Relaxed structures: SnGeBi4Te8

A uniaxial stress strained SnGeBi4Te8 along [010]. Positive strain is tensile. Indices refer to the conventional cell of the ordered crystal (Cm). On the hexagonal axes of the simpler crystal in which Ge and Sn aren't told apart, [010] is of the type <11-20>. The atoms and the rest of the lattice relaxed, so that the only stress is the imposed one.

SnGeBi4Te8 (Cm), relaxed in vdW-DF-C09 (SIESTA):
{"group": "Cm", "cell": {"a": 27.71, "b": 4.369, "c": 7.582, "beta": 95.27}, "sites": [["Bi", "2a", 0.1443, 0.5, 0.2134], ["Bi", "2a", 0.1447, 0, 0.715], ["Bi", "2a", 0.4948, 0, 0.4994], ["Bi", "2a", 0.4975, 0.5, 0.9996], ["Ge", "2a", 0.3527, 0, 0.7826], ["Sn", "2a", 0.3546, 0.5, 0.2855], ["Te", "2a", 0.0676, 0, 0.3582], ["Te", "2a", 0.0682, 0.5, 0.8539], ["Te", "2a", 0.2073, 0.5, 0.5682], ["Te", "2a", 0.2083, 0, 0.0694], ["Te", "2a", 0.2983, 0, 0.4452], ["Te", "2a", 0.3003, 0.5, 0.9213], ["Te", "2a", 0.4299, 0.5, 0.6492], ["Te", "2a", 0.4314, 0, 0.139]]}

SnGeBi4Te8 (Cm), -1.5% uniaxial strain along [010], relaxed in r2SCAN+D3(BJ) (VASP):
{"group": "Cm", "cell": {"a": 28.763, "b": 4.295, "c": 7.586, "beta": 95.63}, "sites": [["Bi", "2a", 0.0025, 0, 0.0002], ["Bi", "2a", 0.0042, 0.5, 0.5001], ["Bi", "2a", 0.359, 0.5, 0.2864], ["Bi", "2a", 0.3593, 0, 0.7864], ["Ge", "2a", 0.1465, 0.5, 0.2185], ["Sn", "2a", 0.1433, 0, 0.7131], ["Te", "2a", 0.0648, 0.5, 0.8572], ["Te", "2a", 0.0656, 0, 0.3524], ["Te", "2a", 0.1949, 0, 0.078], ["Te", "2a", 0.1969, 0.5, 0.5546], ["Te", "2a", 0.2987, 0.5, 0.9323], ["Te", "2a", 0.2989, 0, 0.4329], ["Te", "2a", 0.4326, 0, 0.1447], ["Te", "2a", 0.4329, 0.5, 0.6432]]}

SnGeBi4Te8 (Cm), -1.5% uniaxial strain along [010], relaxed in rev-vdW-DF2 (VASP):
{"group": "Cm", "cell": {"a": 28.279, "b": 4.328, "c": 7.65, "beta": 95.76}, "sites": [["Bi", "2a", 0.1431, 0.5, 0.2142], ["Bi", "2a", 0.1434, 0, 0.7145], ["Bi", "2a", 0.4954, 0, 0.5002], ["Bi", "2a", 0.4975, 0.5, 0], ["Ge", "2a", 0.3527, 0, 0.7811], ["Sn", "2a", 0.3551, 0.5, 0.286], ["Te", "2a", 0.0675, 0, 0.3573], ["Te", "2a", 0.068, 0.5, 0.8549], ["Te", "2a", 0.205, 0.5, 0.5683], ["Te", "2a", 0.2053, 0, 0.0687], ["Te", "2a", 0.2997, 0, 0.4451], ["Te", "2a", 0.3021, 0.5, 0.9202], ["Te", "2a", 0.4321, 0.5, 0.6484], ["Te", "2a", 0.4333, 0, 0.1411]]}

SnGeBi4Te8 (Cm), -1.5% uniaxial strain along [010], relaxed in vdW-DF-C09 (SIESTA):
{"group": "Cm", "cell": {"a": 27.907, "b": 4.303, "c": 7.614, "beta": 95.86}, "sites": [["Bi", "2a", 0.1441, 0.5, 0.2137], ["Bi", "2a", 0.1447, 0, 0.7153], ["Bi", "2a", 0.4947, 0, 0.4996], ["Bi", "2a", 0.4975, 0.5, 0.0001], ["Ge", "2a", 0.3529, 0, 0.7825], ["Sn", "2a", 0.3547, 0.5, 0.2857], ["Te", "2a", 0.0676, 0, 0.3583], ["Te", "2a", 0.0682, 0.5, 0.8536], ["Te", "2a", 0.2073, 0.5, 0.5683], ["Te", "2a", 0.2081, 0, 0.0701], ["Te", "2a", 0.2983, 0, 0.4447], ["Te", "2a", 0.3005, 0.5, 0.9208], ["Te", "2a", 0.43, 0.5, 0.649], ["Te", "2a", 0.4314, 0, 0.1384]]}

SnGeBi4Te8 (Cm), +1.5% uniaxial strain along [010], relaxed in r2SCAN+D3(BJ) (VASP):
{"group": "Cm", "cell": {"a": 28.334, "b": 4.426, "c": 7.526, "beta": 94.53}, "sites": [["Bi", "2a", 0.1412, 0.5, 0.2137], ["Bi", "2a", 0.1414, 0, 0.7137], ["Bi", "2a", 0.4958, 0, 0.4994], ["Bi", "2a", 0.4973, 0.5, 0.9991], ["Ge", "2a", 0.3532, 0, 0.7813], ["Sn", "2a", 0.3565, 0.5, 0.2859], ["Te", "2a", 0.0671, 0, 0.357], ["Te", "2a", 0.0674, 0.5, 0.8552], ["Te", "2a", 0.2015, 0.5, 0.5669], ["Te", "2a", 0.2017, 0, 0.0674], ["Te", "2a", 0.303, 0, 0.4466], ["Te", "2a", 0.3047, 0.5, 0.9229], ["Te", "2a", 0.4342, 0.5, 0.648], ["Te", "2a", 0.4351, 0, 0.1429]]}

SnGeBi4Te8 (Cm), +1.5% uniaxial strain along [010], relaxed in rev-vdW-DF2 (VASP):
{"group": "Cm", "cell": {"a": 27.892, "b": 4.46, "c": 7.589, "beta": 94.69}, "sites": [["Bi", "2a", 0.1435, 0.5, 0.2142], ["Bi", "2a", 0.1436, 0, 0.7144], ["Bi", "2a", 0.4956, 0, 0.4995], ["Bi", "2a", 0.4974, 0.5, 0.9991], ["Ge", "2a", 0.3523, 0, 0.7816], ["Sn", "2a", 0.3549, 0.5, 0.2857], ["Te", "2a", 0.0675, 0, 0.3572], ["Te", "2a", 0.068, 0.5, 0.8549], ["Te", "2a", 0.2051, 0.5, 0.5682], ["Te", "2a", 0.2055, 0, 0.0683], ["Te", "2a", 0.2997, 0, 0.4461], ["Te", "2a", 0.3017, 0.5, 0.9214], ["Te", "2a", 0.4322, 0.5, 0.6483], ["Te", "2a", 0.4333, 0, 0.1411]]}

SnGeBi4Te8 (Cm), +1.5% uniaxial strain along [010], relaxed in vdW-DF-C09 (SIESTA):
{"group": "Cm", "cell": {"a": 27.537, "b": 4.434, "c": 7.547, "beta": 94.69}, "sites": [["Bi", "2a", 0.0025, 0, 0.0007], ["Bi", "2a", 0.0052, 0.5, 0.5007], ["Bi", "2a", 0.3553, 0.5, 0.2847], ["Bi", "2a", 0.3556, 0, 0.7863], ["Ge", "2a", 0.1475, 0.5, 0.2176], ["Sn", "2a", 0.1454, 0, 0.7151], ["Te", "2a", 0.0684, 0.5, 0.8608], ["Te", "2a", 0.07, 0, 0.3506], ["Te", "2a", 0.1998, 0, 0.0789], ["Te", "2a", 0.2016, 0.5, 0.5547], ["Te", "2a", 0.2917, 0.5, 0.9304], ["Te", "2a", 0.2928, 0, 0.4317], ["Te", "2a", 0.4318, 0, 0.1461], ["Te", "2a", 0.4324, 0.5, 0.6416]]}

SnGeBi4Te8 (Cm), +3% uniaxial strain along [010], relaxed in r2SCAN+D3(BJ) (VASP):
{"group": "Cm", "cell": {"a": 28.131, "b": 4.491, "c": 7.495, "beta": 93.98}, "sites": [["Bi", "2a", 0.0027, 0, 0.0014], ["Bi", "2a", 0.0041, 0.5, 0.5011], ["Bi", "2a", 0.3585, 0.5, 0.2862], ["Bi", "2a", 0.3586, 0, 0.7863], ["Ge", "2a", 0.1469, 0.5, 0.2186], ["Sn", "2a", 0.1438, 0, 0.7142], ["Te", "2a", 0.0649, 0.5, 0.8571], ["Te", "2a", 0.0657, 0, 0.3522], ["Te", "2a", 0.1955, 0, 0.0767], ["Te", "2a", 0.1972, 0.5, 0.5525], ["Te", "2a", 0.2981, 0.5, 0.9328], ["Te", "2a", 0.2984, 0, 0.4331], ["Te", "2a", 0.4326, 0, 0.1448], ["Te", "2a", 0.4329, 0.5, 0.6432]]}

SnGeBi4Te8 (Cm), +3% uniaxial strain along [010], relaxed in rev-vdW-DF2 (VASP):
{"group": "Cm", "cell": {"a": 27.709, "b": 4.526, "c": 7.556, "beta": 94.14}, "sites": [["Bi", "2a", 0.1436, 0.5, 0.2141], ["Bi", "2a", 0.1437, 0, 0.7143], ["Bi", "2a", 0.4956, 0, 0.4991], ["Bi", "2a", 0.4974, 0.5, 0.9987], ["Ge", "2a", 0.3521, 0, 0.7819], ["Sn", "2a", 0.3548, 0.5, 0.2856], ["Te", "2a", 0.0675, 0, 0.3573], ["Te", "2a", 0.068, 0.5, 0.8548], ["Te", "2a", 0.2051, 0.5, 0.5683], ["Te", "2a", 0.2055, 0, 0.0683], ["Te", "2a", 0.2996, 0, 0.4466], ["Te", "2a", 0.3015, 0.5, 0.9219], ["Te", "2a", 0.4322, 0.5, 0.6481], ["Te", "2a", 0.4334, 0, 0.1409]]}

SnGeBi4Te8 (Cm), +3% uniaxial strain along [010], relaxed in vdW-DF-C09 (SIESTA):
{"group": "Cm", "cell": {"a": 27.36, "b": 4.5, "c": 7.51, "beta": 94.13}, "sites": [["Bi", "2a", 0.1444, 0.5, 0.214], ["Bi", "2a", 0.1449, 0, 0.7155], ["Bi", "2a", 0.4948, 0, 0.499], ["Bi", "2a", 0.4976, 0.5, 0.9987], ["Ge", "2a", 0.3523, 0, 0.7824], ["Sn", "2a", 0.3546, 0.5, 0.2846], ["Te", "2a", 0.0676, 0, 0.3587], ["Te", "2a", 0.0682, 0.5, 0.854], ["Te", "2a", 0.2072, 0.5, 0.5688], ["Te", "2a", 0.2082, 0, 0.0703], ["Te", "2a", 0.2985, 0, 0.4452], ["Te", "2a", 0.3001, 0.5, 0.9211], ["Te", "2a", 0.43, 0.5, 0.6491], ["Te", "2a", 0.4318, 0, 0.1387]]}

SnGeBi4Te8 (Cm), +3% uniaxial strain along [010], other dimensions held, relaxed in r2SCAN+D3(BJ) (VASP):
{"group": "Cm", "cell": {"a": 28.55, "b": 4.491, "c": 7.557, "beta": 95.09}, "sites": [["Bi", "2a", 0.0024, 0, 0.0016], ["Bi", "2a", 0.0036, 0.5, 0.5015], ["Bi", "2a", 0.3596, 0.5, 0.2818], ["Bi", "2a", 0.3597, 0, 0.7816], ["Ge", "2a", 0.1465, 0.5, 0.2219], ["Sn", "2a", 0.1435, 0, 0.7173], ["Te", "2a", 0.0636, 0.5, 0.8605], ["Te", "2a", 0.0642, 0, 0.3558], ["Te", "2a", 0.1943, 0, 0.0828], ["Te", "2a", 0.1961, 0.5, 0.5576], ["Te", "2a", 0.3002, 0.5, 0.926], ["Te", "2a", 0.3003, 0, 0.4264], ["Te", "2a", 0.4328, 0, 0.1433], ["Te", "2a", 0.4331, 0.5, 0.6417]]}

SnGeBi4Te8 (Cm), +3% uniaxial strain along [010], other dimensions held, relaxed in rev-vdW-DF2 (VASP):
{"group": "Cm", "cell": {"a": 28.085, "b": 4.526, "c": 7.619, "beta": 95.21}, "sites": [["Bi", "2a", 0.1427, 0.5, 0.2175], ["Bi", "2a", 0.1429, 0, 0.7174], ["Bi", "2a", 0.4961, 0, 0.4984], ["Bi", "2a", 0.4976, 0.5, 0.9985], ["Ge", "2a", 0.3524, 0, 0.78], ["Sn", "2a", 0.3549, 0.5, 0.2842], ["Te", "2a", 0.0674, 0, 0.3579], ["Te", "2a", 0.0678, 0.5, 0.8558], ["Te", "2a", 0.2036, 0.5, 0.5733], ["Te", "2a", 0.2038, 0, 0.0735], ["Te", "2a", 0.3004, 0, 0.4431], ["Te", "2a", 0.3025, 0.5, 0.918], ["Te", "2a", 0.4337, 0.5, 0.6443], ["Te", "2a", 0.4345, 0, 0.1381]]}

SnGeBi4Te8 (Cm), +3% uniaxial strain along [010], other dimensions held, relaxed in vdW-DF-C09 (SIESTA):
{"group": "Cm", "cell": {"a": 27.719, "b": 4.5, "c": 7.58, "beta": 95.27}, "sites": [["Bi", "2a", 0.144, 0.5, 0.2157], ["Bi", "2a", 0.1442, 0, 0.7167], ["Bi", "2a", 0.4953, 0, 0.4984], ["Bi", "2a", 0.4976, 0.5, 0.9986], ["Ge", "2a", 0.3524, 0, 0.7817], ["Sn", "2a", 0.3544, 0.5, 0.2847], ["Te", "2a", 0.0676, 0, 0.3584], ["Te", "2a", 0.0679, 0.5, 0.8556], ["Te", "2a", 0.2062, 0.5, 0.5728], ["Te", "2a", 0.2069, 0, 0.0732], ["Te", "2a", 0.2986, 0, 0.443], ["Te", "2a", 0.3009, 0.5, 0.919], ["Te", "2a", 0.4314, 0.5, 0.6457], ["Te", "2a", 0.4325, 0, 0.1365]]}
